Relaxed structures: BaSbTe2F

In BaSbTe2F, every Sb atom was replaced by As or Bi. Each began in the structure of BaSbTe2F, and the atoms and the lattice relaxed within its symmetry.

BaSbTe2F (C2/m), relaxed in r2SCAN+D3(BJ) (our DFT code):
{"group": "C2/m", "cell": {"a": 6.342, "b": 6.221, "c": 15.751, "beta": 91.9}, "sites": [["Ba", "4i", 0.2436, 0, 0.9064], ["F", "4g", 0, 0.2489, 0], ["Sb", "4i", 0.2026, 0.5, 0.6315], ["Te", "4i", 0.2359, 0.5, 0.8059], ["Te", "4i", 0.2419, 0.5, 0.3968]]}

BaSbTe2F (C2/m), relaxed in rVV10 (our DFT code):
{"group": "C2/m", "cell": {"a": 6.409, "b": 6.309, "c": 15.885, "beta": 92.22}, "sites": [["Ba", "4i", 0.2423, 0, 0.9073], ["F", "4g", 0, 0.249, 0], ["Sb", "4i", 0.2007, 0.5, 0.6311], ["Te", "4i", 0.2333, 0.5, 0.8075], ["Te", "4i", 0.2497, 0, 0.6001]]}

BaSbTe2F (C2/m), relaxed in HSE06+D3(BJ) (our DFT code):
{"group": "C2/m", "cell": {"a": 6.198, "b": 6.12, "c": 15.488, "beta": 91.08}, "sites": [["Ba", "4i", 0.2467, 0, 0.9035], ["F", "4g", 0, 0.249, 0], ["Sb", "4i", 0.2135, 0.5, 0.6258], ["Te", "4i", 0.2406, 0.5, 0.3981], ["Te", "4i", 0.2426, 0.5, 0.8014]]}

BaSbTe2F (C2/m), relaxed in optB88-vdW (CP2K):
{"group": "C2/m", "cell": {"a": 6.469, "b": 6.354, "c": 15.872, "beta": 92.66}, "sites": [["Ba", "4i", 0.2415, 0, 0.9059], ["F", "4g", 0, 0.2467, 0], ["Sb", "4i", 0.1972, 0.5, 0.6337], ["Te", "4i", 0.2308, 0.5, 0.8106], ["Te", "4i", 0.2467, 0.5, 0.3982]]}

BaAsTe2F (C2/m), unstable to distortion according to a learned potential, relaxed in rVV10 (our DFT code):
{"group": "C2/m", "cell": {"a": 6.312, "b": 6.104, "c": 15.688, "beta": 94.03}, "sites": [["As", "4i", 0.1633, 0.5, 0.6289], ["Ba", "4i", 0.2347, 0, 0.9029], ["F", "4g", 0, 0.2487, 0], ["Te", "4i", 0.2176, 0.5, 0.7965], ["Te", "4i", 0.2381, 0, 0.5948]]}

BaAsTe2F (C2/m), unstable to distortion according to a learned potential, relaxed in HSE06+D3(BJ) (our DFT code):
{"group": "C2/m", "cell": {"a": 6.088, "b": 5.885, "c": 15.392, "beta": 92.36}, "sites": [["As", "4i", 0.1784, 0.5, 0.6248], ["Ba", "4i", 0.2413, 0, 0.8994], ["F", "4g", 0, 0.2487, 0], ["Te", "4i", 0.2319, 0.5, 0.7902], ["Te", "4i", 0.2493, 0.5, 0.4021]]}

BaAsTe2F (C2/m), unstable to distortion according to a learned potential, relaxed in optB88-vdW (CP2K):
{"group": "C2/m", "cell": {"a": 6.367, "b": 6.155, "c": 15.622, "beta": 94.59}, "sites": [["As", "4i", 0.1593, 0.5, 0.6308], ["Ba", "4i", 0.2333, 0, 0.9015], ["F", "4g", 0, 0.2466, 0], ["Te", "4i", 0.2138, 0.5, 0.7994], ["Te", "4i", 0.2385, 0, 0.5964]]}

BaBiTe2F (C2/m), relaxed in rVV10 (our DFT code):
{"group": "C2/m", "cell": {"a": 6.43, "b": 6.384, "c": 16.011, "beta": 91.75}, "sites": [["Ba", "4i", 0.2437, 0, 0.9093], ["Bi", "4i", 0.2155, 0.5, 0.6301], ["F", "4g", 0, 0.2495, 0], ["Te", "4i", 0.2365, 0.5, 0.8104], ["Te", "4i", 0.2425, 0, 0.5948]]}

BaBiTe2F (C2/m), relaxed in HSE06+D3(BJ) (our DFT code):
{"group": "C2/m", "cell": {"a": 6.249, "b": 6.209, "c": 15.592, "beta": 91.36}, "sites": [["Ba", "4i", 0.245, 0, 0.9057], ["Bi", "4i", 0.219, 0.5, 0.6257], ["F", "4g", 0, 0.2495, 0], ["Te", "4i", 0.2394, 0.5, 0.8054], ["Te", "4i", 0.2453, 0, 0.5973]]}

BaBiTe2F (C2/m), relaxed in optB88-vdW (CP2K):
{"group": "C2/m", "cell": {"a": 6.497, "b": 6.419, "c": 16.026, "beta": 92.6}, "sites": [["Ba", "4i", 0.2412, 0, 0.908], ["Bi", "4i", 0.2057, 0.5, 0.6326], ["F", "4g", 0, 0.2473, 0], ["Te", "4i", 0.2306, 0.5, 0.813], ["Te", "4i", 0.2441, 0, 0.5957]]}

BaAsTe2F (C2/m), held on the lattice of BaSbTe2F, relaxed in r2SCAN+D3(BJ) (our DFT code) (doubtful):
{"group": "C2/m", "cell": {"a": 6.342, "b": 6.224, "c": 15.745, "beta": 91.9}, "sites": [["As", "4i", 0.1848, 0.5, 0.6376], ["Ba", "4i", 0.2422, 0, 0.9047], ["F", "4g", 0, 0.2489, 0], ["Te", "4i", 0.2227, 0.5, 0.3932], ["Te", "4i", 0.2322, 0.5, 0.801]]}

BaAsTe2F (C2/m), held on the lattice of BaSbTe2F, relaxed in rVV10 (our DFT code):
{"group": "C2/m", "cell": {"a": 6.41, "b": 6.31, "c": 15.883, "beta": 92.23}, "sites": [["As", "4i", 0.181, 0.5, 0.6346], ["Ba", "4i", 0.2404, 0, 0.9052], ["F", "4g", 0, 0.2492, 0], ["Te", "4i", 0.228, 0.5, 0.8007], ["Te", "4i", 0.2327, 0.5, 0.3988]]}

BaAsTe2F (C2/m), held on the lattice of BaSbTe2F, relaxed in HSE06+D3(BJ) (our DFT code):
{"group": "C2/m", "cell": {"a": 6.197, "b": 6.119, "c": 15.493, "beta": 91.05}, "sites": [["As", "4i", 0.1922, 0.5, 0.63], ["Ba", "4i", 0.2452, 0, 0.9014], ["F", "4g", 0, 0.2492, 0], ["Te", "4i", 0.2248, 0.5, 0.3967], ["Te", "4i", 0.2388, 0.5, 0.7949]]}

BaAsTe2F (C2/m), held on the lattice of BaSbTe2F, relaxed in optB88-vdW (CP2K):
{"group": "C2/m", "cell": {"a": 6.47, "b": 6.355, "c": 15.869, "beta": 92.69}, "sites": [["As", "4i", 0.1792, 0.5, 0.6381], ["Ba", "4i", 0.2398, 0, 0.9039], ["F", "4g", 0, 0.2468, 0], ["Te", "4i", 0.2259, 0.5, 0.8044], ["Te", "4i", 0.229, 0.5, 0.3956]]}
